Hexagonal NiCo2Sn2 from first principles

This crystal was built from PdCu2Sn2 (P3m1; itself made from Pd2AuSn2 by substitution) by replacing Pd by Ni, then replacing Cu by Co.

Structure relaxed by r2SCAN in our DFT code. Relaxed separately: the hybrid HSE06 (our DFT code) and PBEsol (our DFT code).

Computing times, on virtual CPUs of a shared AMD EPYC server
Method | k-points | One run
r2SCAN (our DFT code) | 10×10×8 | 1.9 min on 1 CPU
PBEsol (our DFT code) | 10×10×8 | 66 s on 1 CPU
MS2 (VASP) | 10×10×8 | not given
HSE06 (our DFT code) | 8×8×7 | 88 s on 8 CPUs
HSE12 (our DFT code) | 8×8×7 | 90 s on 8 CPUs
PBEsol+DMFT (w2dynamics) | 16×16×12 | not given
One run is the wall time to compute the 5-atom cell from scratch, at fixed geometry with those k-points, plus any analysis of its bands, orbitals and charges, which differs between methods. DMFT's k-points and times are for primitive cells, which can have fewer atoms, and one run covers its bands and all the iterations of its loop.

r2SCAN tends to overstate a metal's moments. HSE06 tends to make a metal's bands too wide and its moments too large, so a GGA is often nearer to measurement. The density of states is a broadened average over interpolated bands, and can be 20% or more from the value at the Fermi level itself. Bulk NiCo2Sn2 was computed with parallel spins. At its relaxed geometry under PBEsol, one antiparallel start ends about 20 meV per magnetic atom lower, so the moment, gap and stability given are not the ground state's. That test may not hold for r2SCAN, which finds much larger moments.

Property | r2SCAN | HSE06 | PBEsol
Formation energy (eV/atom) | 0.036 | n/a | −0.059
Spin moment per atom (μB) | 0.55 | 0.75 | 0.39
Volume per atom (Å³) | 15.50 | n/a | 15.04
Bulk modulus (GPa) | n/a | n/a | 151
Density of states at E_F (states/eV per atom) | 0.58 | 0.28 | 0.78

It has no band gap in r2SCAN, and the states at the Fermi level are mainly Co d. It has none in HSE06 or HSE12 either. r2SCAN-L in the program VASP has no result, as it failed a test of convergence. Dynamical mean-field theory (PBEsol+DMFT in w2dynamics; U = 7.3 eV and J = 0.88 eV on Co d; U = 8.5 eV and J = 0.93 eV on Ni d) describes the paramagnet at 600 K. Such results depend on U and J. The paramagnet is a Fermi liquid. It has a mass enhancement of 2.2 and no large unscreened d moment.

At 0 K, r2SCAN finds no imaginary vibration at the zone centre, though HSE06 finds it unstable in this magnetic order. In r2SCAN it is unstable against its elements.

The crystal is hexagonal (P-6m2). Its primitive cell in POSCAR format:
NiCo2Sn2
1.0
3.6529 0 -2.109
-3.6529 0 -2.109
0 5.0298 0
Co Ni Sn
2 1 2
Direct
0.6667 0.3333 0.4973
0.6667 0.3333 0.0027
0 0 0.75
0 0 0.25
0.3333 0.6667 0.75